Crystal record: KSrNb2O6 (P4/mmm)

This crystal was derived from NaSrNb2O6 (Cmmm) by replacing Na by K.

Method
VASP relaxed the cell in r2SCAN, with PBE PAW potentials (O, K_sv, Sr_sv, Nb_sv), a 520 eV cutoff, Gaussian smearing of 0.1 eV. A copy was also relaxed with PBE (VASP) and the machine-learned potential MACE-MPA-0.

Computing times, on virtual CPUs of a shared server
Method | k-points | One run
r2SCAN (VASP) | 6×6×8 | not given
r2SCAN (GPAW) | 6×6×8 | 6.8 min on 8 CPUs
PBE (VASP) | 6×6×8 | not given
LAK (VASP) | 6×6×8 | not given
MACE-MPA-0 | n/a | under 1 s on 1 CPU
One run is the wall time to compute the 10-atom cell from scratch, at fixed geometry with those k-points, plus any analysis of its bands, orbitals and charges, which differs between methods.

The density of states is a broadened average over interpolated bands, and can be 20% or more from the value at the Fermi level itself.

Structure
data_KSrNb2O6
_symmetry_space_group_name_H-M 'P4/mmm'
_symmetry_Int_Tables_number 123
_cell_length_a 5.68
_cell_length_b 5.68
_cell_length_c 4.017
_cell_angle_alpha 90
_cell_angle_beta 90
_cell_angle_gamma 90
loop_
_atom_site_label
_atom_site_fract_x
_atom_site_fract_y
_atom_site_fract_z
O1 0.2429 0.2429 0
O2 0 0.5 0.5
K1 0.5 0.5 0.5
Sr1 0 0 0.5
Nb1 0 0.5 0

Properties
Property | r2SCAN | PBE | MACE-MPA-0
Formation energy (eV/atom) | −3.034 | −2.757 | −2.794
Volume per atom (Å³) | 12.96 | 13.21 | 13.48
Bulk modulus (GPa) | n/a | n/a | 162
Density of states at E_F (states/eV per atom) | 0.18 | 0.18 | n/a

It has no band gap in r2SCAN, and the states at the Fermi level are mainly Nb d.

Stability
At 0 K, MACE-MPA-0 finds no imaginary vibration in a supercell of 80 atoms.